Relaxed structures: Ca2Ir3RhP4

In Ca2Ir3RhP4, one P atom in 12 (site 1 of 3) was replaced by S, As or Te. All runs used one cell of 30 atoms, in which the atoms and the lattice relaxed.

Ca2Ir3RhP4 (C222), relaxed in r2SCAN:
{"group": "C222", "cell": {"a": 5.823, "b": 5.826, "c": 9.514}, "sites": [["Ca", "4k", 0.25, 0.25, 0.2601], ["Ir", "2b", 0, 0.5, 0], ["Ir", "4k", 0.25, 0.25, 0.6168], ["P", "2c", 0, 0.5, 0.5], ["P", "2d", 0, 0, 0.5], ["P", "4k", 0.25, 0.25, 0.8629], ["Rh", "2a", 0, 0, 0]]}

Ca2Ir3RhP4 (C222), relaxed in PBEsol:
{"group": "C222", "cell": {"a": 5.782, "b": 5.784, "c": 9.495}, "sites": [["Ca", "4k", 0.25, 0.25, 0.2598], ["Ir", "2b", 0, 0.5, 0], ["Ir", "4k", 0.25, 0.25, 0.6177], ["P", "2c", 0, 0.5, 0.5], ["P", "2d", 0, 0, 0.5], ["P", "4k", 0.25, 0.25, 0.8631], ["Rh", "2a", 0, 0, 0]]}

Ca2Ir3RhP4 (C222), relaxed in HSE06:
{"group": "C222", "cell": {"a": 5.789, "b": 5.793, "c": 9.509}, "sites": [["Ca", "4k", 0.25, 0.25, 0.2603], ["Ir", "2b", 0, 0.5, 0], ["Ir", "4k", 0.25, 0.25, 0.6171], ["P", "2c", 0, 0.5, 0.5], ["P", "2d", 0, 0, 0.5], ["P", "4k", 0.25, 0.25, 0.863], ["Rh", "2a", 0, 0, 0]]}

Ca2Ir3RhP4 (C222), relaxed in HSE12s:
{"group": "C222", "cell": {"a": 5.779, "b": 5.783, "c": 9.481}, "sites": [["Ca", "4k", 0.25, 0.25, 0.2599], ["Ir", "2b", 0, 0.5, 0], ["Ir", "4k", 0.25, 0.25, 0.6169], ["P", "2c", 0, 0.5, 0.5], ["P", "2d", 0, 0, 0.5], ["P", "4k", 0.25, 0.25, 0.8632], ["Rh", "2a", 0, 0, 0]]}

S substituting for P (site 1 of 3) in Ca2Ir3RhP4 (C222), 1 in 12, relaxed in r2SCAN:
{"group": "C222", "cell": {"a": 5.858, "b": 17.556, "c": 9.444}, "sites": [["Ca", "4k", 0.25, 0.25, 0.7412], ["Ca", "8l", 0.249, 0.083, 0.2612], ["Ir", "2b", 0, 0.5, 0], ["Ir", "4g", 0, 0.1661, 0], ["Ir", "4k", 0.25, 0.25, 0.3815], ["Ir", "8l", 0.2479, 0.0852, 0.6133], ["P", "2d", 0, 0, 0.5], ["P", "4h", 0, 0.1679, 0.5], ["P", "4h", 0, 0.3315, 0.5], ["P", "4k", 0.25, 0.25, 0.1351], ["P", "8l", 0.2499, 0.4173, 0.8618], ["Rh", "2a", 0, 0, 0], ["Rh", "4g", 0, 0.3335, 0], ["S", "2c", 0, 0.5, 0.5]]}

S substituting for P (site 1 of 3) in Ca2Ir3RhP4 (C222), 1 in 12, relaxed in PBEsol:
{"group": "C222", "cell": {"a": 5.814, "b": 17.428, "c": 9.426}, "sites": [["Ca", "4k", 0.25, 0.25, 0.7412], ["Ca", "8l", 0.249, 0.083, 0.2609], ["Ir", "2b", 0, 0.5, 0], ["Ir", "4g", 0, 0.1661, 0], ["Ir", "4k", 0.25, 0.25, 0.3808], ["Ir", "8l", 0.2484, 0.0849, 0.6144], ["P", "2d", 0, 0, 0.5], ["P", "4h", 0, 0.1678, 0.5], ["P", "4h", 0, 0.3317, 0.5], ["P", "4k", 0.25, 0.25, 0.1349], ["P", "8l", 0.2498, 0.4173, 0.862], ["Rh", "2a", 0, 0, 0], ["Rh", "4g", 0, 0.3335, 0], ["S", "2c", 0, 0.5, 0.5]]}

S substituting for P (site 1 of 3) in Ca2Ir3RhP4 (C222), 1 in 12, relaxed in HSE06:
{"group": "C222", "cell": {"a": 5.821, "b": 17.442, "c": 9.443}, "sites": [["Ca", "4k", 0.25, 0.25, 0.7409], ["Ca", "8l", 0.2483, 0.083, 0.2613], ["Ir", "2b", 0, 0.5, 0], ["Ir", "4g", 0, 0.1663, 0], ["Ir", "4k", 0.25, 0.25, 0.3809], ["Ir", "8l", 0.2494, 0.0848, 0.613], ["P", "2d", 0, 0, 0.5], ["P", "4h", 0, 0.1678, 0.5], ["P", "4h", 0, 0.3312, 0.5], ["P", "4k", 0.25, 0.25, 0.1352], ["P", "8l", 0.2498, 0.0827, 0.8615], ["Rh", "2a", 0, 0, 0], ["Rh", "4g", 0, 0.3336, 0], ["S", "2c", 0, 0.5, 0.5]]}

S substituting for P (site 1 of 3) in Ca2Ir3RhP4 (C222), 1 in 12, relaxed in HSE12s:
{"group": "C222", "cell": {"a": 5.812, "b": 17.417, "c": 9.412}, "sites": [["Ca", "4k", 0.25, 0.25, 0.7411], ["Ca", "8l", 0.2482, 0.0831, 0.2609], ["Ir", "2b", 0, 0.5, 0], ["Ir", "4g", 0, 0.1663, 0], ["Ir", "4k", 0.25, 0.25, 0.3814], ["Ir", "8l", 0.2496, 0.0847, 0.6127], ["P", "2d", 0, 0, 0.5], ["P", "4h", 0, 0.1677, 0.5], ["P", "4h", 0, 0.3312, 0.5], ["P", "4k", 0.25, 0.25, 0.1352], ["P", "8l", 0.2497, 0.0828, 0.8619], ["Rh", "2a", 0, 0, 0], ["Rh", "4g", 0, 0.3336, 0], ["S", "2c", 0, 0.5, 0.5]]}

As substituting for P (site 1 of 3) in Ca2Ir3RhP4 (C222), 1 in 12, relaxed in r2SCAN:
{"group": "C222", "cell": {"a": 5.841, "b": 17.536, "c": 9.537}, "sites": [["As", "2c", 0, 0.5, 0.5], ["Ca", "4k", 0.25, 0.25, 0.7413], ["Ca", "8l", 0.249, 0.4164, 0.2584], ["Ir", "2b", 0, 0.5, 0], ["Ir", "4g", 0, 0.1666, 0], ["Ir", "4k", 0.25, 0.25, 0.3826], ["Ir", "8l", 0.2425, 0.0859, 0.6197], ["P", "2d", 0, 0, 0.5], ["P", "4h", 0, 0.1684, 0.5], ["P", "4h", 0, 0.3333, 0.5], ["P", "4k", 0.25, 0.25, 0.1368], ["P", "8l", 0.2497, 0.0835, 0.864], ["Rh", "2a", 0, 0, 0], ["Rh", "4g", 0, 0.333, 0]]}

As substituting for P (site 1 of 3) in Ca2Ir3RhP4 (C222), 1 in 12, relaxed in PBEsol:
{"group": "C222", "cell": {"a": 5.799, "b": 17.409, "c": 9.521}, "sites": [["As", "2c", 0, 0.5, 0.5], ["Ca", "4k", 0.25, 0.25, 0.7417], ["Ca", "8l", 0.2487, 0.4164, 0.2581], ["Ir", "2b", 0, 0.5, 0], ["Ir", "4g", 0, 0.1666, 0], ["Ir", "4k", 0.25, 0.25, 0.3816], ["Ir", "8l", 0.2419, 0.086, 0.6207], ["P", "2d", 0, 0, 0.5], ["P", "4h", 0, 0.1686, 0.5], ["P", "4h", 0, 0.3334, 0.5], ["P", "4k", 0.25, 0.25, 0.1365], ["P", "8l", 0.2498, 0.0835, 0.8643], ["Rh", "2a", 0, 0, 0], ["Rh", "4g", 0, 0.333, 0]]}

As substituting for P (site 1 of 3) in Ca2Ir3RhP4 (C222), 1 in 12, relaxed in HSE06:
{"group": "C222", "cell": {"a": 5.805, "b": 17.43, "c": 9.533}, "sites": [["As", "2c", 0, 0.5, 0.5], ["Ca", "4k", 0.25, 0.25, 0.741], ["Ca", "8l", 0.249, 0.4164, 0.2587], ["Ir", "2b", 0, 0.5, 0], ["Ir", "4g", 0, 0.1666, 0], ["Ir", "4k", 0.25, 0.25, 0.3822], ["Ir", "8l", 0.2428, 0.0858, 0.6199], ["P", "2d", 0, 0, 0.5], ["P", "4h", 0, 0.1684, 0.5], ["P", "4h", 0, 0.3332, 0.5], ["P", "4k", 0.25, 0.25, 0.1367], ["P", "8l", 0.2496, 0.0835, 0.8641], ["Rh", "2a", 0, 0, 0], ["Rh", "4g", 0, 0.3331, 0]]}

As substituting for P (site 1 of 3) in Ca2Ir3RhP4 (C222), 1 in 12, relaxed in HSE12s:
{"group": "C222", "cell": {"a": 5.796, "b": 17.401, "c": 9.504}, "sites": [["As", "2c", 0, 0.5, 0.5], ["Ca", "4k", 0.25, 0.25, 0.7414], ["Ca", "8l", 0.2491, 0.4164, 0.2582], ["Ir", "2b", 0, 0.5, 0], ["Ir", "4g", 0, 0.1666, 0], ["Ir", "4k", 0.25, 0.25, 0.3824], ["Ir", "8l", 0.2428, 0.0858, 0.6196], ["P", "2d", 0, 0, 0.5], ["P", "4h", 0, 0.1684, 0.5], ["P", "4h", 0, 0.3332, 0.5], ["P", "4k", 0.25, 0.25, 0.1365], ["P", "8l", 0.2496, 0.0836, 0.8643], ["Rh", "2a", 0, 0, 0], ["Rh", "4g", 0, 0.3331, 0]]}

Te substituting for P (site 1 of 3) in Ca2Ir3RhP4 (C222), 1 in 12, relaxed in r2SCAN:
{"group": "C222", "cell": {"a": 5.897, "b": 17.701, "c": 9.544}, "sites": [["Ca", "4k", 0.25, 0.25, 0.7432], ["Ca", "8l", 0.2481, 0.0853, 0.2537], ["Ir", "2b", 0, 0.5, 0], ["Ir", "4g", 0, 0.1664, 0], ["Ir", "4k", 0.25, 0.25, 0.3818], ["Ir", "8l", 0.2343, 0.0894, 0.6221], ["P", "2d", 0, 0, 0.5], ["P", "4h", 0, 0.1708, 0.5], ["P", "4h", 0, 0.3314, 0.5], ["P", "4k", 0.25, 0.25, 0.1359], ["P", "8l", 0.2498, 0.4163, 0.8663], ["Rh", "2a", 0, 0, 0], ["Rh", "4g", 0, 0.3321, 0], ["Te", "2c", 0, 0.5, 0.5]]}

Te substituting for P (site 1 of 3) in Ca2Ir3RhP4 (C222), 1 in 12, relaxed in PBEsol:
{"group": "C222", "cell": {"a": 5.849, "b": 17.562, "c": 9.534}, "sites": [["Ca", "4k", 0.25, 0.25, 0.7438], ["Ca", "8l", 0.2491, 0.0852, 0.2533], ["Ir", "2b", 0, 0.5, 0], ["Ir", "4g", 0, 0.1664, 0], ["Ir", "4k", 0.25, 0.25, 0.3805], ["Ir", "8l", 0.2331, 0.0896, 0.6236], ["P", "2d", 0, 0, 0.5], ["P", "4h", 0, 0.1711, 0.5], ["P", "4h", 0, 0.3316, 0.5], ["P", "4k", 0.25, 0.25, 0.1355], ["P", "8l", 0.2496, 0.4164, 0.8665], ["Rh", "2a", 0, 0, 0], ["Rh", "4g", 0, 0.3322, 0], ["Te", "2c", 0, 0.5, 0.5]]}

Te substituting for P (site 1 of 3) in Ca2Ir3RhP4 (C222), 1 in 12, relaxed in HSE06:
{"group": "C222", "cell": {"a": 5.855, "b": 17.56, "c": 9.561}, "sites": [["Ca", "4k", 0.25, 0.25, 0.7434], ["Ca", "8l", 0.2482, 0.085, 0.2539], ["Ir", "2b", 0, 0.5, 0], ["Ir", "4g", 0, 0.1666, 0], ["Ir", "4k", 0.25, 0.25, 0.3808], ["Ir", "8l", 0.2352, 0.0893, 0.6212], ["P", "2d", 0, 0, 0.5], ["P", "4h", 0, 0.1711, 0.5], ["P", "4h", 0, 0.331, 0.5], ["P", "4k", 0.25, 0.25, 0.1363], ["P", "8l", 0.2499, 0.0836, 0.8651], ["Rh", "2a", 0, 0, 0], ["Rh", "4g", 0, 0.3327, 0], ["Te", "2c", 0, 0.5, 0.5]]}

Te substituting for P (site 1 of 3) in Ca2Ir3RhP4 (C222), 1 in 12, relaxed in HSE12s:
{"group": "C222", "cell": {"a": 5.846, "b": 17.531, "c": 9.533}, "sites": [["Ca", "4k", 0.25, 0.25, 0.7438], ["Ca", "8l", 0.2481, 0.085, 0.2535], ["Ir", "2b", 0, 0.5, 0], ["Ir", "4g", 0, 0.1666, 0], ["Ir", "4k", 0.25, 0.25, 0.3811], ["Ir", "8l", 0.2354, 0.0892, 0.6208], ["P", "2d", 0, 0, 0.5], ["P", "4h", 0, 0.171, 0.5], ["P", "4h", 0, 0.331, 0.5], ["P", "4k", 0.25, 0.25, 0.1362], ["P", "8l", 0.2498, 0.0836, 0.8652], ["Rh", "2a", 0, 0, 0], ["Rh", "4g", 0, 0.3328, 0], ["Te", "2c", 0, 0.5, 0.5]]}
